Computed properties of ZrMo7Si8 (Pmmm)

ZrMo7Si8 was modelled from ZrTi7Si8 (Pmm2; itself made from TiSi by substitution) by replacing Ti by Mo.

Method
PBEsol: plane-wave DFT (GPAW), gave the structure
MACE-MPA-0: machine-learned potential, relaxed for itself

Computing times, on virtual CPUs of a shared server
Method | k-points | One run
PBEsol (GPAW) | 4×4×7 | 6.6 min on 8 CPUs
MACE-MPA-0 | n/a | under 1 s on 1 CPU
One run is the wall time to compute the 16-atom cell from scratch, at fixed geometry with those k-points, plus any analysis of its bands, orbitals and charges, which differs between methods.

The cell's proportions changed by 22% as it relaxed. A machine-learned potential finds that this structure, once disturbed, distorts and gains at least 275 meV per atom. The density of states is a broadened average over interpolated bands, and can be 20% or more from the value at the Fermi level itself.

Structure
{"space_group": "Pmmm (No. 47)", "abc_angstrom": [4.546, 6.554, 7.784], "angles": [90, 90, 90], "sites": [["Si", "2s", 0.5, 0, 0.2537], ["Si", "4u", 0, 0.2604, 0.2559], ["Si", "2t", 0.5, 0.5, 0.2515], ["Mo", "1c", 0, 0, 0.5], ["Mo", "2p", 0.5, 0.2559, 0.5], ["Mo", "2o", 0.5, 0.2545, 0], ["Mo", "1g", 0, 0.5, 0.5], ["Mo", "1e", 0, 0.5, 0], ["Zr", "1a", 0, 0, 0]]}

Properties
Property | Method and value
Formation energy (eV/atom) | PBEsol gives −0.166, MACE-MPA-0 gives −0.115
Volume per atom (Å³) | PBEsol gives 14.49, MACE-MPA-0 gives 14.59
Density of states within 0.4 eV of E_F (states/eV per atom) | PBEsol gives 0.68

It has no band gap in PBEsol, and the states at the Fermi level are mainly Mo d.

Stability
At 0 K, MACE-MPA-0 finds it unstable, with imaginary vibration at the zone centre (down to 166i cm⁻¹).